Relaxed structures: Hf2Ni2AlSb

In Hf2Ni2AlSb, a fraction x of the Al atoms was replaced by Ga. Every composition used one cell of 12 atoms with 2 of these sites, and the atoms and the lattice relaxed.

Hf2Ni2AlSb (I-42d), relaxed in HISS:
{"group": "I-42d", "cell": {"a": 5.961, "c": 11.932}, "sites": [["Al", "4a", 0, 0, 0], ["Hf", "8c", 0, 0, 0.2433], ["Ni", "8d", 0.2492, 0.75, 0.125], ["Sb", "4b", 0, 0, 0.5]]}

Hf4Ni4AlGaSb2 (I-4), relaxed in PBEsol:
{"group": "I-4", "cell": {"a": 5.944, "c": 11.872}, "sites": [["Al", "2a", 0, 0, 0], ["Ga", "2c", 0, 0.5, 0.25], ["Hf", "4e", 0, 0, 0.2441], ["Hf", "4f", 0, 0.5, 0.0072], ["Ni", "8g", 0.248, 0.2487, 0.8756], ["Sb", "2b", 0, 0, 0.5], ["Sb", "2d", 0, 0.5, 0.75]]}

Hf4Ni4AlGaSb2 (I-4), relaxed in r2SCAN:
{"group": "I-4", "cell": {"a": 5.975, "c": 11.938}, "sites": [["Al", "2a", 0, 0, 0], ["Ga", "2c", 0, 0.5, 0.25], ["Hf", "4e", 0, 0, 0.2436], ["Hf", "4f", 0, 0.5, 0.0078], ["Ni", "8g", 0.2477, 0.2486, 0.8757], ["Sb", "2b", 0, 0, 0.5], ["Sb", "2d", 0, 0.5, 0.75]]}

Hf4Ni4AlGaSb2 (I-4), relaxed in HISS:
{"group": "I-4", "cell": {"a": 5.953, "c": 11.902}, "sites": [["Al", "2a", 0, 0, 0], ["Ga", "2c", 0, 0.5, 0.25], ["Hf", "4e", 0, 0, 0.2433], ["Hf", "4f", 0, 0.5, 0.0079], ["Ni", "8g", 0.2479, 0.251, 0.8756], ["Sb", "2b", 0, 0, 0.5], ["Sb", "2d", 0, 0.5, 0.75]]}

Hf2Ni2GaSb (I-42d), relaxed in HSE06:
{"group": "I-42d", "cell": {"a": 5.966, "c": 11.913}, "sites": [["Ga", "4a", 0, 0, 0], ["Hf", "8c", 0, 0, 0.2423], ["Ni", "8d", 0.248, 0.75, 0.625], ["Sb", "4b", 0, 0, 0.5]]}
